Computed properties of HgTl4S2 (P-1)

The starting structure is a calculated one from the Alexandria database (agm005911508).

Structure relaxed by r2SCAN in our DFT code. Also run on that structure: r2SCAN+SOC (our DFT code). Relaxed separately: the hybrid HSE06 (our DFT code) and PBEsol (our DFT code).

Computing times, on virtual CPUs of a shared AMD EPYC server
Method | k-points | One run
r2SCAN (our DFT code) | 7×4×4 | 99 s on 1 CPU
r2SCAN (VASP) | 7×4×4 | not given
PBEsol (our DFT code) | 7×4×4 | 47 s on 1 CPU
MS-PBEl (VASP) | 7×4×4 | not given
r2SCAN+SOC (our DFT code) | 7×4×4 | 1.7 min on 2 CPUs
HSE06 (our DFT code) | 7×4×4 | 1.7 min on 4 CPUs
HISS+SOC (our DFT code) | 4×2×2 | 6.2 min on 2 CPUs
One run is the wall time to compute the 7-atom cell from scratch, at fixed geometry with those k-points, plus any analysis of its bands, orbitals and charges, which differs between methods. Semilocal runs correct the energies, forces and stresses of HISS+SOC (our DFT code) for a coarse k-mesh, and a single run's time leaves them out.

To within 0.02 Å, the relaxed crystal has the higher symmetry C2/m. In a test of crystals so near a higher symmetry, about one in twenty had stopped over 1 meV per atom short of its minimum. The formation energy's elemental references include the S8 molecule.

The crystal is triclinic (P-1). Its primitive cell in fractional coordinates:
a, b, c = 4.055, 7.154, 8.904 Å; α, β, γ = 110.43°, 103.17°, 90°
S 0.7674 0.7688 0.5348
S 0.2326 0.2312 0.4652
Hg 0 0 0
Tl 0.8499 0.2 0.6996
Tl 0.1501 0.8 0.3004
Tl 0.6396 0.3504 0.2794
Tl 0.3604 0.6496 0.7206

Property | Method and value
Band gap (eV) | r2SCAN gives 0.57, HSE06 gives 0.98, PBEsol gives 0.00, r2SCAN+SOC gives 0.47
Formation energy (eV/atom) | r2SCAN gives −0.352, HSE06 gives −0.300, PBEsol gives −0.226
Volume per atom (Å³) | r2SCAN gives 33.55, HSE06 gives 37.12, PBEsol gives 30.54
Bulk modulus (GPa) | PBEsol gives 13
Harmonic-mean hole mass (m_e) | r2SCAN gives 0.40, r2SCAN+SOC gives 0.38
Shear modulus (GPa) | PBEsol gives 6
Debye temperature from elasticity (K) | PBEsol gives 92
Highest TO phonon at Γ (cm⁻¹) | PBEsol gives 202

In r2SCAN the gap is indirect; the valence edge is mainly S p and Tl s.

At 0 K, PBEsol finds no imaginary vibration at the zone centre.